SnTiSiGeO7 (P1)

This crystal was derived from SnHfGe2O7 (C2) by replacing 50% of the Ge by Si in an ordered pattern, then replacing Hf by Ti.

How was it computed?
HSE06: hybrid DFT (our DFT code), gave the structure
r2SCAN: meta-GGA DFT (our DFT code), relaxed for itself
MACE-MPA-0: machine-learned potential, relaxed for itself

Computing times, on virtual CPUs of a shared AMD EPYC server
Method | k-points | One run
HSE06 (our DFT code) | 3×3×3 | 61 s on 1 CPU
r2SCAN (our DFT code) | 5×5×5 | 76 s on 1 CPU
r2SCAN+rVV10 (VASP) | 5×5×5 | not given
TASK (VASP) | 5×5×5 | not given
MACE-MPA-0 | n/a | under 1 s on 1 CPU
One run is the wall time to compute the 11-atom cell from scratch, at fixed geometry with those k-points, plus any analysis of its bands, orbitals and charges, which differs between methods. Semilocal runs correct the energies, forces and stresses of HSE06 (our DFT code) for a coarse k-mesh, and a single run's time leaves them out.

The HSE06 k-mesh is coarse, which can put its gap about 0.05 eV off.

Where are the atoms?
The crystal is triclinic (P1). Its primitive cell in POSCAR format:
SnTiSiGeO7
1.0
-1.0852 0.0239 5.3777
5.4277 0.0233 0.0004
-0.4783 4.6031 -0.6434
O Si Ge Sn Ti
7 1 1 1 1
Direct
0.4076 0.6294 0.5409
0.9617 0.3286 0.2334
0.6811 0.087 0.7125
0.3017 0.987 0.2372
0.9513 0.6594 0.7796
0.1677 0.2103 0.7666
0.7431 0.8529 0.2192
0.5323 0.8994 0.4295
0.1053 0.4599 0.5795
0.6196 0.4096 0.992
0.0059 0.9993 0.0096

What does the calculation predict?
Band gap (eV): HSE06 gives 2.74, r2SCAN gives 1.71
Formation energy (eV/atom): HSE06 gives −2.268, r2SCAN gives −2.391, MACE-MPA-0 gives −2.375
Volume per atom (Å³): HSE06 gives 12.23, r2SCAN gives 12.18, MACE-MPA-0 gives 12.71
Bulk modulus (GPa): MACE-MPA-0 gives 100
Harmonic-mean hole mass (m_e): r2SCAN gives 1.60
Shear modulus (GPa): MACE-MPA-0 gives 50

In HSE06 the gap is indirect.

What is known of its stability?
At 0 K, HSE06 finds no imaginary vibration at the zone centre.